Relaxed structures: RuIrO4

One point defect at a time was put into RuIrO4: Ru vacancy; H interstitial. The perfect cell has 24 atoms. Its lattice was held, and the atoms relaxed.

A neutral Ru vacancy in RuIrO4 (I41md), 24-atom cell, relaxed in r2SCAN:
23
Lattice="0 0 -6.2728 0 6.3379 0 6.3379 0 0" pbc="T T T"
O 0 1.36 -6.067
O 0 4.978 -6.067
Ir 0 0 -4.692
O 1.959 0 -4.69
O 4.379 0 -4.69
O 1.255 3.169 -4.723
Ru 3.169 3.169 -4.714
O 5.083 3.169 -4.723
O 0 1.284 -3.265
O 0 5.054 -3.265
Ir 0 3.169 -3.208
Ru 3.169 0 -3.073
O 3.169 1.948 -3.15
O 3.169 4.39 -3.15
O 2.011 0 -1.583
O 4.327 0 -1.583
O 1.211 3.169 -1.611
Ir 3.169 3.169 -1.592
O 5.127 3.169 -1.611
Ru 0 3.169 -0.056
Ir 3.169 0 -0.048
O 3.169 1.949 -0.012
O 3.169 4.389 -0.012

A neutral Ru vacancy in RuIrO4 (I41md), 24-atom cell, relaxed in PBEsol:
23
Lattice="0 0 -6.2534 0 6.3149 0 6.3149 0 0" pbc="T T T"
O 0 1.346 -6.052
O 0 4.968 -6.052
Ir 0 0 -4.681
O 1.952 0 -4.676
O 4.363 0 -4.676
O 1.246 3.157 -4.709
Ru 3.157 3.157 -4.701
O 5.069 3.157 -4.709
O 0 1.273 -3.248
Ir 0 3.157 -3.194
O 0 5.042 -3.248
Ru 3.157 0 -3.074
O 3.157 1.945 -3.144
O 3.157 4.37 -3.144
O 2.008 0 -1.582
O 4.307 0 -1.582
O 1.206 3.157 -1.603
Ir 3.157 3.157 -1.588
O 5.109 3.157 -1.603
Ir 3.157 0 -0.045
O 3.157 1.946 -0.011
Ru 0 3.157 -0.047
O 3.157 4.369 -0.011

A neutral H interstitial in RuIrO4 (I41md), 24-atom cell, relaxed in r2SCAN:
25
Lattice="0 0 -6.2728 0 6.3379 0 6.3379 0 0" pbc="T T T"
O 6.272 1.22 -6.253
O 3.206 1.971 -6.257
Ru 6.325 3.165 -6.249
O 3.127 4.406 -6.24
O 0.013 5.102 -6.241
O 1.903 0.289 -4.689
H 1.848 1.273 -4.68
O 1.222 3.123 -4.68
Ru 3.184 3.199 -4.674
O 5.113 3.195 -4.685
O 4.333 6.296 -4.67
Ir 6.237 6.325 -4.687
Ru 3.192 0.011 -3.07
O 6.275 1.213 -3.105
O 3.205 1.959 -3.103
Ir 6.326 3.166 -3.115
O 3.126 4.417 -3.121
O 0.015 5.113 -3.116
Ir 3.157 3.192 -1.551
O 1.954 0.036 -1.547
O 1.209 3.151 -1.539
O 5.11 3.202 -1.543
Ru 0.013 6.327 -1.536
O 4.419 6.272 -1.542
Ir 3.188 0.016 -0.007

A neutral H interstitial in RuIrO4 (I41md), 24-atom cell, relaxed in PBEsol:
25
Lattice="0 0 -6.2534 0 6.3149 0 6.3149 0 0" pbc="T T T"
O 6.249 1.212 -6.237
O 3.196 1.964 -6.237
Ru 6.301 3.152 -6.23
O 3.112 4.386 -6.218
O 0.016 5.086 -6.223
O 1.901 0.301 -4.672
H 1.851 1.31 -4.664
O 1.214 3.103 -4.668
Ru 3.173 3.181 -4.659
O 5.097 3.181 -4.673
O 4.317 6.271 -4.654
Ir 6.219 6.303 -4.672
Ru 3.178 0.009 -3.063
O 6.252 1.205 -3.092
O 3.195 1.951 -3.094
Ir 6.302 3.153 -3.105
O 3.112 4.396 -3.115
O 0.018 5.096 -3.106
O 1.947 0.034 -1.544
O 1.201 3.138 -1.532
Ir 3.144 3.18 -1.547
O 5.092 3.191 -1.536
O 4.398 6.242 -1.54
Ru 0.011 6.302 -1.531
Ir 3.174 0.014 -0.005
